Relaxed structures: Rb

In pure Rb, a fraction x of the Rb atoms was replaced by Na. Every composition used one cell of 6 atoms, and the atoms and the lattice relaxed.

Rb (Im-3m), relaxed in PBEsol (Quantum ESPRESSO):
{"group": "Im-3m", "cell": {"a": 5.567}, "sites": [["Rb", "2a", 0, 0, 0]]}

Rb2Na (P-3m1), relaxed in PBEsol (Quantum ESPRESSO):
{"group": "P-3m1", "cell": {"a": 7.217, "c": 8.947}, "sites": [["Na", "2d", "1/3", "2/3", 0.2183], ["Rb", "1a", 0, 0, 0], ["Rb", "1b", 0, 0, 0.5], ["Rb", "2d", "1/3", "2/3", 0.7241]]}
